Relaxed structures: WTiS3Se

Hydrostatic pressure was applied to WTiS3Se. The atoms and the lattice relaxed at each pressure.

WTiS3Se (P3m1), at 1.5 GPa, relaxed in rev-vdW-DF2 (VASP):
{"group": "P3m1", "cell": {"a": 3.296, "c": 11.715}, "sites": [["S", "1a", 0, 0, 0.9973], ["S", "1b", "1/3", "2/3", 0.2473], ["S", "1c", "2/3", "1/3", 0.7622], ["Se", "1a", 0, 0, 0.4868], ["Ti", "1c", "2/3", "1/3", 0.1224], ["W", "1b", "1/3", "2/3", 0.6341]]}

WTiS3Se (P3m1), at 3 GPa, relaxed in rev-vdW-DF2 (VASP):
{"group": "P3m1", "cell": {"a": 3.278, "c": 11.55}, "sites": [["S", "1a", 0, 0, 0.9952], ["S", "1b", "1/3", "2/3", 0.2491], ["S", "1c", "2/3", "1/3", 0.7646], ["Se", "1a", 0, 0, 0.4846], ["Ti", "1c", "2/3", "1/3", 0.1223], ["W", "1b", "1/3", "2/3", 0.6343]]}

WTiS3Se (P3m1), at 4.5 GPa, relaxed in rev-vdW-DF2 (VASP):
{"group": "P3m1", "cell": {"a": 3.262, "c": 11.425}, "sites": [["S", "1a", 0, 0, 0.9935], ["S", "1b", "1/3", "2/3", 0.2506], ["S", "1c", "2/3", "1/3", 0.7665], ["Se", "1a", 0, 0, 0.4829], ["Ti", "1c", "2/3", "1/3", 0.1223], ["W", "1b", "1/3", "2/3", 0.6343]]}

WTiS3Se (P3m1), at 6 GPa, relaxed in rev-vdW-DF2 (VASP):
{"group": "P3m1", "cell": {"a": 3.246, "c": 11.323}, "sites": [["S", "1a", 0, 0, 0.9921], ["S", "1b", "1/3", "2/3", 0.2518], ["S", "1c", "2/3", "1/3", 0.7681], ["Se", "1a", 0, 0, 0.4814], ["Ti", "1c", "2/3", "1/3", 0.1222], ["W", "1b", "1/3", "2/3", 0.6344]]}
